Relaxed structures: YRu4P2

Films of YRu4P2 with (001) faces were cut to different thicknesses. Each has the bulk's composition, and bare surfaces. Indices refer to the conventional cell of the ordered crystal (P42/mnm). The in-plane lattice was held at the bulk's, and all atoms relaxed.

YRu4P2 (P42/mnm), relaxed in PBEsol:
{"group": "P4_2/mnm", "cell": {"a": 7.391, "c": 3.749}, "sites": [["P", "4f", 0.2254, 0.7746, 0.5], ["Ru", "8i", 0.074, 0.3367, 0.5], ["Y", "2a", 0, 0, 0]]}

The (001) surface of YRu4P2 (P42/mnm), 3.7 Å film, relaxed in r2SCAN:
14
Lattice="7.4407 0 0 0 7.4407 0 0 0 14.8744" pbc="T T F"
P 2.219 2.219 6.404
P 5.222 5.222 6.404
Y 0 0 6.527
Ru 4.298 1.39 6.704
Ru 6.051 3.142 6.704
Ru 1.39 4.298 6.704
Ru 3.142 6.051 6.704
Ru 2.331 0.578 8.171
Ru 0.578 2.331 8.171
Ru 6.863 5.11 8.171
Ru 5.11 6.863 8.171
Y 3.72 3.72 8.347
P 5.939 1.502 8.47
P 1.502 5.939 8.47

The (001) surface of YRu4P2 (P42/mnm), 3.7 Å film, relaxed in PBEsol:
14
Lattice="7.3911 0 0 0 7.3911 0 0 0 14.8744" pbc="T T F"
P 2.185 2.185 6.413
P 5.206 5.206 6.413
Y 0 0 6.57
Ru 4.272 1.345 6.684
Ru 6.046 3.119 6.684
Ru 1.345 4.272 6.684
Ru 3.119 6.046 6.684
Ru 2.35 0.576 8.191
Ru 0.576 2.35 8.191
Ru 6.815 5.041 8.191
Ru 5.041 6.815 8.191
Y 3.696 3.696 8.305
P 5.881 1.51 8.462
P 1.51 5.881 8.462

The (001) surface of YRu4P2 (P42/mnm), 5.6 Å film, relaxed in r2SCAN:
21
Lattice="7.4407 0 0 0 7.4407 0 0 0 16.7488" pbc="T T F"
Y 0 0 6.54
P 2.116 2.116 6.506
P 5.324 5.324 6.506
Ru 4.282 1.348 6.582
Ru 6.093 3.158 6.582
Ru 1.348 4.282 6.582
Ru 3.158 6.093 6.582
Ru 2.483 0.507 8.374
P 5.787 1.654 8.374
Ru 0.507 2.483 8.374
Y 3.72 3.72 8.374
Ru 6.934 4.958 8.374
P 1.654 5.787 8.374
Ru 4.958 6.934 8.374
Y 0 0 10.209
Ru 4.282 1.348 10.167
P 2.116 2.116 10.242
Ru 6.093 3.158 10.167
Ru 1.348 4.282 10.167
P 5.324 5.324 10.242
Ru 3.158 6.093 10.167

The (001) surface of YRu4P2 (P42/mnm), 5.6 Å film, relaxed in PBEsol:
21
Lattice="7.3911 0 0 0 7.3911 0 0 0 16.7488" pbc="T T F"
P 2.117 2.117 6.498
P 5.274 5.274 6.498
Y 0 0 6.568
Ru 4.259 1.306 6.585
Ru 6.085 3.133 6.585
Ru 1.306 4.259 6.585
Ru 3.133 6.085 6.585
Ru 2.471 0.529 8.374
P 5.747 1.644 8.374
Ru 0.529 2.471 8.374
Y 3.696 3.696 8.374
Ru 6.862 4.92 8.374
P 1.644 5.747 8.374
Ru 4.92 6.862 8.374
Y 0 0 10.18
Ru 4.259 1.306 10.164
Ru 6.085 3.133 10.164
Ru 1.306 4.259 10.164
Ru 3.133 6.085 10.164
P 2.117 2.117 10.251
P 5.274 5.274 10.251

The (001) surface of YRu4P2 (P42/mnm), 7.5 Å film, relaxed in r2SCAN:
28
Lattice="7.4407 0 0 0 7.4407 0 0 0 18.6233" pbc="T T F"
Y 0 0 6.54
P 2.067 2.067 6.469
P 5.373 5.373 6.469
Ru 4.282 1.343 6.61
Ru 6.097 3.159 6.61
Ru 1.343 4.282 6.61
Ru 3.159 6.097 6.61
Ru 2.48 0.52 8.336
Ru 0.52 2.48 8.336
Y 3.72 3.72 8.308
Ru 6.921 4.961 8.336
Ru 4.961 6.921 8.336
P 5.796 1.645 8.387
P 1.645 5.796 8.387
P 2.076 2.076 10.236
P 5.365 5.365 10.236
Y 0 0 10.315
Ru 4.24 1.241 10.288
Ru 6.2 3.2 10.288
Ru 1.241 4.24 10.288
Ru 3.2 6.2 10.288
Ru 2.377 0.562 12.013
Ru 0.562 2.377 12.013
Ru 6.879 5.064 12.013
Ru 5.064 6.879 12.013
Y 3.72 3.72 12.083
P 5.788 1.653 12.155
P 1.653 5.788 12.155

The (001) surface of YRu4P2 (P42/mnm), 7.5 Å film, relaxed in PBEsol:
28
Lattice="7.3911 0 0 0 7.3911 0 0 0 18.6233" pbc="T T F"
P 2.066 2.066 6.471
P 5.325 5.325 6.471
Y 0 0 6.574
Ru 4.256 1.303 6.611
Ru 6.088 3.135 6.611
Ru 1.303 4.256 6.611
Ru 3.135 6.088 6.611
Ru 2.468 0.536 8.345
Ru 0.536 2.468 8.345
Y 3.696 3.696 8.309
Ru 6.855 4.923 8.345
Ru 4.923 6.855 8.345
P 5.757 1.635 8.384
P 1.635 5.757 8.384
P 2.061 2.061 10.24
P 5.33 5.33 10.24
Y 0 0 10.314
Ru 4.231 1.227 10.278
Ru 6.164 3.16 10.278
Ru 1.227 4.231 10.278
Ru 3.16 6.164 10.278
Ru 2.392 0.56 12.012
Ru 0.56 2.392 12.012
Y 3.696 3.696 12.05
Ru 6.831 4.999 12.012
Ru 4.999 6.831 12.012
P 5.762 1.629 12.152
P 1.629 5.762 12.152

The (001) surface of YRu4P2 (P42/mnm), 9.4 Å film, relaxed in r2SCAN:
35
Lattice="7.4407 0 0 0 7.4407 0 0 0 20.4977" pbc="T T F"
Y 0 0 6.538
P 2.078 2.078 6.458
P 5.362 5.362 6.458
Ru 4.274 1.326 6.615
Ru 6.114 3.166 6.615
Ru 1.326 4.274 6.615
Ru 3.166 6.114 6.615
Ru 2.474 0.52 8.346
Ru 0.52 2.474 8.346
Y 3.72 3.72 8.308
Ru 6.921 4.967 8.346
Ru 4.967 6.921 8.346
P 5.778 1.663 8.378
P 1.663 5.778 8.378
Y 0 0 10.249
Ru 4.271 1.226 10.249
P 2.076 2.076 10.249
Ru 6.214 3.169 10.249
Ru 1.226 4.271 10.249
P 5.365 5.365 10.249
Ru 3.169 6.214 10.249
P 5.778 1.663 12.12
P 1.663 5.778 12.12
Ru 2.474 0.52 12.152
Ru 0.52 2.474 12.152
Y 3.72 3.72 12.189
Ru 6.921 4.967 12.152
Ru 4.967 6.921 12.152
Ru 4.274 1.326 13.883
Ru 6.114 3.166 13.883
Ru 1.326 4.274 13.883
Ru 3.166 6.114 13.883
Y 0 0 13.96
P 2.078 2.078 14.04
P 5.362 5.362 14.04

The (001) surface of YRu4P2 (P42/mnm), 9.4 Å film, relaxed in PBEsol:
35
Lattice="7.3911 0 0 0 7.3911 0 0 0 20.4977" pbc="T T F"
P 2.076 2.076 6.468
P 5.315 5.315 6.468
Y 0 0 6.573
Ru 4.25 1.295 6.619
Ru 6.096 3.141 6.619
Ru 1.295 4.25 6.619
Ru 3.141 6.096 6.619
Y 3.696 3.696 8.322
Ru 2.464 0.532 8.355
P 5.74 1.651 8.381
Ru 0.532 2.464 8.355
Ru 6.859 4.927 8.355
P 1.651 5.74 8.381
Ru 4.927 6.859 8.355
Y 0 0 10.249
Ru 4.253 1.211 10.249
P 2.063 2.063 10.249
Ru 6.18 3.138 10.249
Ru 1.211 4.253 10.249
P 5.329 5.329 10.249
Ru 3.138 6.18 10.249
Ru 2.464 0.532 12.142
P 5.74 1.651 12.116
Ru 0.532 2.464 12.142
Ru 6.859 4.927 12.142
P 1.651 5.74 12.116
Ru 4.927 6.859 12.142
Y 3.696 3.696 12.175
Y 0 0 13.924
Ru 4.25 1.295 13.878
Ru 6.096 3.141 13.878
Ru 1.295 4.25 13.878
Ru 3.141 6.096 13.878
P 2.076 2.076 14.029
P 5.315 5.315 14.029
